Magnetic moments of GdCo9Ge2 (I41/amd)

The starting structure is that of ErCo9Si2 (I41/amd), with Er replaced by Gd, and Si replaced by Ge.

Method
VASP relaxed the atoms and the lattice in PBE+U, with PBE PAW potentials (Co, Ge_d, Gd), a 520 eV cutoff, Gaussian smearing of 0.1 eV, U = 6 eV on Gd f and 5×5×5 k-points along the computed cell's own vectors. The spins are collinear and spin–orbit coupling is left out, so no moment has an orbital part. An atom's moment is the part within a sphere round it, so the atoms' moments needn't add up to the cell's. In a test, such moments on V to Ni lay typically 0.2 to 0.4 μB from measured ordered moments. In a test, a search of spin orders like the one below ended with antiparallel spins for three in four known antiferromagnets, and with parallel ones for seven in eight ferromagnets.

Computing times, on virtual CPUs of a shared Intel Xeon server
Method | k-points | Work | Runs | Total CPU time
PBE+U (VASP) | 5×5×5 | 1 cell of 24 atoms, relaxed | 3 | 8.4 h
A total includes any relaxation, mostly from another method's geometry, and further runs for band edges, spin states, other properties or references, whose cells and meshes can differ.

The PBE+U formation energy is against the pure elements, each relaxed by the same method, and has no fitted corrections. In a test on known compounds, such values lay typically 0.05 eV per atom from measured enthalpies, and over 0.18 in one case of ten. It doesn't show whether the crystal is stable against other compounds.

Structure
The crystal is tetragonal (I41/amd). Its 24-atom cell in extended XYZ format, in Å:
24
Lattice="-4.8937 4.8937 3.2015 4.8937 -4.8937 3.2015 4.8937 4.8937 -3.2015" pbc="T T T"
Co 0 4.894 1.601
Co 0 0 0
Co 3.686 -2.845 1.951
Co 3.686 2.845 1.951
Co 2.048 3.686 0.35
Co 2.048 6.102 0.35
Co 6.102 -2.845 1.951
Co 6.102 2.845 1.951
Co 2.845 -1.208 3.552
Co 2.845 1.208 3.552
Co 1.208 2.845 2.851
Co 6.102 2.048 -0.35
Co 7.739 1.208 1.251
Co 7.739 -1.208 1.251
Co -1.208 2.845 2.851
Co 3.686 2.048 -0.35
Co 2.048 1.208 1.251
Co 2.048 -1.208 1.251
Ge 2.447 4.894 2.401
Ge 0 2.447 0.8
Ge 0 7.34 0.8
Ge -2.447 4.894 2.401
Gd 0 0 3.202
Gd 4.894 0 1.601

Spin moments in μB, in the same order of atoms:
PBE+U: 0.96 0.96 1.23 1.23 1.23 1.23 1.23 1.23 1.23 1.23 1.23 1.23 1.23 1.23 1.23 1.23 1.23 1.23 −0.08 −0.08 −0.08 −0.08 −7.00 −7.00

Results
Net spin moment of the 24-atom cell: PBE+U gives 5.97 μB
Formation energy: PBE+U gives −0.153 eV/atom
Volume: PBE+U gives 12.78 Å³ per atom

In PBE+U the state given has antiparallel spins that don't cancel, and no gap or one of under 0.1 eV. Its spins started with sizes of 2.5 μB on Co and 7 μB on Gd. The crystal was first relaxed from a start with the spin of Gd opposed to those of the 3d metals, and one other pattern of signs was then tried at that geometry. The first state is the one given. The other had parallel spins, with a net moment of 34.13 μB for this cell, and lay 14 meV per atom of Co or Gd above it. An order that wasn't tried may lie lower. The relaxation kept the symmetry of the atoms and their starting spins. Any distortions of under 0.02 Å were then averaged out.